Relaxed structures: Hf2TiC3

One point defect at a time was put into Hf2TiC3: Ti vacancy; Hf vacancy. The perfect cell has 24 atoms. Its lattice was held, and the atoms relaxed.

A neutral Ti vacancy in Hf2TiC3 (P-3m1), 24-atom cell, relaxed in PBE (VASP):
{"group": "P-3m1", "cell": {"a": 6.446, "c": 7.859}, "sites": [["C", "1a", 0, 0, 0], ["C", "2d", "1/3", "2/3", 0.654], ["C", "3e", 0, 0.5, 0], ["C", "6i", 0.174, 0.3479, 0.3395], ["Hf", "2d", "1/3", "2/3", 0.166], ["Hf", "6i", 0.1645, 0.3291, 0.8212], ["Ti", "3f", 0, 0.5, 0.5]]}

A neutral Hf vacancy in Hf2TiC3 (P-3m1), 24-atom cell, relaxed in PBE (VASP):
{"group": "P3m1", "cell": {"a": 6.446, "c": 7.859}, "sites": [["C", "1a", 0, 0, 0.3444], ["C", "1b", "1/3", "2/3", 0.997], ["C", "1c", "2/3", "1/3", 0.6594], ["C", "3d", 0.0012, 0.5006, 0.3438], ["C", "3d", 0.1712, 0.3424, 0.6473], ["C", "3d", 0.3442, 0.1721, 0.0069], ["Hf", "1c", "2/3", "1/3", 0.1796], ["Hf", "3d", 0.1647, 0.3295, 0.1669], ["Hf", "3d", 0.5005, 0.001, 0.8279], ["Ti", "1b", "1/3", "2/3", 0.4963], ["Ti", "3d", 0.3242, 0.1621, 0.5058]]}
